Relaxed structures: Ta5Sn

The outermost plane of Ta on both faces of a (010) film of Ta5Sn was replaced by V, Nb or W. The film has 12 atoms in its cell. They relaxed, at the in-plane lattice that an earlier step gave it.

A (010) film of Ta5Sn, about 14 Å thick ({110} on the underlying cubic axes), relaxed in PBEsol:
12
Lattice="3.4576 0 0 0 4.5882 0 0 0 24.6097" pbc="T T F"
Ta 1.729 2.294 6.643
Ta 0 0 6.684
Ta 0 2.294 8.761
Sn 1.729 0 8.978
Ta 1.729 2.294 11.089
Ta 0 0 11.287
Ta 0 2.294 13.323
Ta 1.729 0 13.521
Sn 1.729 2.294 15.631
Ta 0 0 15.849
Ta 0 2.294 17.926
Ta 1.729 0 17.966

A (010) film of Ta5Sn, about 14 Å thick ({110} on the underlying cubic axes), relaxed in r2SCAN:
12
Lattice="3.4576 0 0 0 4.5882 0 0 0 24.6097" pbc="T T F"
Ta 0 0 6.575
Ta 1.729 2.294 6.627
Ta 0 2.294 8.761
Sn 1.729 0 8.913
Ta 1.729 2.294 11.08
Ta 0 0 11.265
Ta 0 2.294 13.345
Ta 1.729 0 13.53
Sn 1.729 2.294 15.697
Ta 0 0 15.849
Ta 1.729 0 17.983
Ta 0 2.294 18.035

A (010) film of Ta5Sn, about 14 Å thick ({110} on the underlying cubic axes), with V for the outermost Ta, spin-polarized, relaxed in PBEsol (doubtful):
12
Lattice="3.4576 0 0 0 4.5882 0 0 0 24.323" pbc="T T F"
V 0 0 6.74
V 1.729 2.294 6.673
Ta 0 2.294 8.593
Sn 1.729 0 8.847
Ta 1.729 2.294 10.947
Ta 0 0 11.147
Ta 0 2.294 13.176
Ta 1.729 0 13.376
Sn 1.729 2.294 15.476
Ta 0 0 15.73
V 0 2.294 17.583
V 1.729 0 17.65

A (010) film of Ta5Sn, about 14 Å thick ({110} on the underlying cubic axes), with V for the outermost Ta, spin-polarized, relaxed in r2SCAN (doubtful):
12
Lattice="3.4576 0 0 0 4.5882 0 0 0 24.323" pbc="T T F"
V 0 0 6.554
V 1.729 2.294 6.62
Ta 0 2.294 8.595
Sn 1.729 0 8.781
Ta 1.729 2.294 10.941
Ta 0 0 11.123
Ta 0 2.294 13.2
Ta 1.729 0 13.382
Sn 1.729 2.294 15.542
Ta 0 0 15.728
V 1.729 0 17.703
V 0 2.294 17.769

A (010) film of Ta5Sn, about 14 Å thick ({110} on the underlying cubic axes), with Nb for the outermost Ta, relaxed in PBEsol:
12
Lattice="3.4576 0 0 0 4.5882 0 0 0 24.323" pbc="T T F"
Nb 0 0 6.533
Nb 1.729 2.294 6.512
Ta 0 2.294 8.641
Sn 1.729 0 8.82
Ta 1.729 2.294 10.944
Ta 0 0 11.146
Ta 0 2.294 13.177
Ta 1.729 0 13.379
Sn 1.729 2.294 15.503
Ta 0 0 15.682
Nb 1.729 0 17.811
Nb 0 2.294 17.79

A (010) film of Ta5Sn, about 14 Å thick ({110} on the underlying cubic axes), with Nb for the outermost Ta, relaxed in r2SCAN:
12
Lattice="3.4576 0 0 0 4.5882 0 0 0 24.323" pbc="T T F"
Nb 0 0 6.422
Nb 1.729 2.294 6.48
Ta 0 2.294 8.633
Sn 1.729 0 8.758
Ta 1.729 2.294 10.933
Ta 0 0 11.123
Ta 0 2.294 13.2
Ta 1.729 0 13.39
Sn 1.729 2.294 15.565
Ta 0 0 15.69
Nb 1.729 0 17.843
Nb 0 2.294 17.902

A (010) film of Ta5Sn, about 14 Å thick ({110} on the underlying cubic axes), with W for the outermost Ta, relaxed in PBEsol:
12
Lattice="3.4576 0 0 0 4.5882 0 0 0 24.323" pbc="T T F"
W 1.729 2.294 6.48
W 0 0 6.702
Ta 0 2.294 8.507
Sn 1.729 0 8.898
Ta 1.729 2.294 10.937
Ta 0 0 11.16
Ta 0 2.294 13.163
Ta 1.729 0 13.386
Sn 1.729 2.294 15.425
Ta 0 0 15.816
W 0 2.294 17.621
W 1.729 0 17.843

A (010) film of Ta5Sn, about 14 Å thick ({110} on the underlying cubic axes), with W for the outermost Ta, relaxed in r2SCAN:
12
Lattice="3.4576 0 0 0 4.5882 0 0 0 24.323" pbc="T T F"
W 1.729 2.294 6.432
W 0 0 6.653
Ta 0 2.294 8.467
Sn 1.729 0 8.863
Ta 1.729 2.294 10.923
Ta 0 0 11.141
Ta 0 2.294 13.182
Ta 1.729 0 13.4
Sn 1.729 2.294 15.46
Ta 0 0 15.856
W 0 2.294 17.67
W 1.729 0 17.891
